Relaxed structures: Ti2SiGe

Films of Ti2SiGe with (010) faces were cut to different thicknesses. Each has the bulk's composition, and bare surfaces. Indices refer to the conventional cell of the ordered crystal (C2/m). The in-plane lattice was held at the bulk's, and all atoms relaxed.

The (010) surface of Ti2SiGe (C2/m), 3.6 Å film, relaxed in PBEsol (Quantum ESPRESSO):
8
Lattice="7.5197 0.0019 0 -0.3741 4.3514 0 0 0 14.8194" pbc="T T F"
Si 1.525 4.131 6.167
Ti 0.228 1.639 6.497
Ti 3.196 2.272 6.497
Ge 5.285 4.132 6.62
Ge 5.472 1.956 8.199
Ti 3.383 0.096 8.323
Ti 0.041 3.814 8.323
Si 1.712 1.955 8.653

The (010) surface of Ti2SiGe (C2/m), 5.5 Å film, relaxed in PBEsol (Quantum ESPRESSO):
12
Lattice="7.5197 0.0019 0 -0.3741 4.3514 0 0 0 16.6388" pbc="T T F"
Ge 5.285 4.132 6.335
Si 1.525 4.131 6.546
Ti -0.073 1.844 6.551
Ti 3.497 2.067 6.551
Si 1.712 1.955 8.319
Ge 5.472 1.956 8.319
Ti 7.163 4.064 8.319
Ti 3.406 4.2 8.319
Ti -0.073 1.844 10.088
Ti 3.497 2.067 10.088
Si 1.525 4.131 10.093
Ge 5.285 4.132 10.304

The (010) surface of Ti2SiGe (C2/m), 7.3 Å film, relaxed in PBEsol (Quantum ESPRESSO):
16
Lattice="7.5197 0.0019 0 -0.3741 4.3514 0 0 0 18.4583" pbc="T T F"
Ge 5.285 4.132 6.331
Ti 0.136 1.779 6.519
Ti 3.287 2.131 6.519
Si 1.525 4.131 6.537
Ge 5.472 1.956 8.061
Si 1.712 1.955 8.437
Ti 7.101 4.089 8.394
Ti 3.468 4.175 8.394
Si 1.525 4.131 10.022
Ti 7.288 1.913 10.064
Ti 3.655 1.999 10.064
Ge 5.285 4.132 10.397
Si 1.712 1.955 11.921
Ti -0.051 3.955 11.939
Ti 3.1 4.307 11.939
Ge 5.472 1.956 12.128
